Computed properties of LiScPdGe (F-43m)

LiScPdGe was built from LiScPdSi (F-43m) by replacing Si by Ge.

How was it computed?
Structure relaxed by r2SCAN in the program VASP. Relaxed separately: the hybrid HSE06 (VASP).

Computing times, on virtual CPUs of a shared Intel Xeon server
Method | k-points | One run
r2SCAN (VASP) | 8×8×8 | not given
MS2 (GPAW) | 8×8×8 | 62 s on 2 CPUs
MN12-L (VASP) | 8×8×8 | not given
M06-SX (VASP) | 4×4×4 | not given
HSE06 (VASP) | 4×4×4 | not given
RPA@r2SCAN (VASP) | n/a | not given
PBEsol+DMFT (w2dynamics) | 16×16×16 | not given
One run is the wall time to compute the 4-atom cell from scratch, at fixed geometry with those k-points, plus any analysis of its bands, orbitals and charges, which differs between methods. Semilocal runs correct the energies, forces and stresses of M06-SX (VASP) and HSE06 (VASP) for a coarse k-mesh, and a single run's time leaves them out. The RPA's time for a cell covers about twenty starts of its program, on the primitive cell and several k-meshes, which count as one run. DMFT's k-points and times are for primitive cells, which can have fewer atoms, and one run covers its bands and all the iterations of its loop.

A mobility here is the drift mobility that phonons alone allow, with no impurities, defects or alloy disorder; a Hall mobility can be 0.6 to 2 times that. It is from the Boltzmann equation at the r2SCAN geometry, with bands fitted to a separate HSE06 run and spin–orbit coupling added. The phonons and couplings are PBEsol's, as the program for them takes no meta-GGA. The phonons are adjusted to match the speeds of sound and zone-centre vibrations of r2SCAN (VASP), and PBEsol's permittivity is lowered by a rule tuned to measured ones. In tests with r2SCAN the mobility was 0.7 to 1.2 times the highest measured one for the purest crystals (Si, Ge, GaAs and InP). Across 33 crystals this ratio was typically 1.3, as it was with PBEsol, and between 0.8 and 5 in four cases out of five. A change of under about 10% can be numerical. The HSE06 k-mesh is coarse, which can put its gap about 0.05 eV off.

Where are the atoms?
The crystal is cubic (F-43m). Its primitive cell in POSCAR format:
LiScPdGe
1.0
0 3.1273 3.1273
3.1273 0 3.1273
3.1273 3.1273 0
Li Ge Sc Pd
1 1 1 1
Direct
0 0 0
0.25 0.25 0.25
0.75 0.75 0.75
0.5 0.5 0.5

What does the calculation predict?
Property | Method and value
Band gap (eV) | r2SCAN gives 0.70, HSE06 gives 0.79
Formation energy (eV/atom) | r2SCAN gives −0.811, HSE06 gives −0.885
Volume per atom (Å³) | r2SCAN gives 15.29, HSE06 gives 15.30
Electron mobility at 300 K (mean over directions), in cm²/(V s) | r2SCAN gives 90.3

In r2SCAN the gap is indirect; the valence edge is mainly Sc d; the conduction edge is mainly Pd d and Sc d. Dynamical mean-field theory (PBEsol+DMFT in w2dynamics; U = 5.1 eV and J = 0.7 eV on Pd d) describes the paramagnet at 600 K. Such results depend on U and J, and a gap is typically 0.6 eV off. The paramagnet is an insulator, whose states are 7% Pd d just below the gap and 13% just above. It has a gap of about 0.5 eV and no large unscreened d moment.

What is known of its stability?
At 0 K, r2SCAN finds no imaginary vibration at the zone centre. The RPA's numerical error is about 5 meV per atom in a crystal with a clear gap and 15 in one without, or at times three times that, so it doesn't resolve smaller differences. In RPA@r2SCAN (VASP), at the r2SCAN geometry, this crystal's formation energy from the elements is −0.776 eV/atom.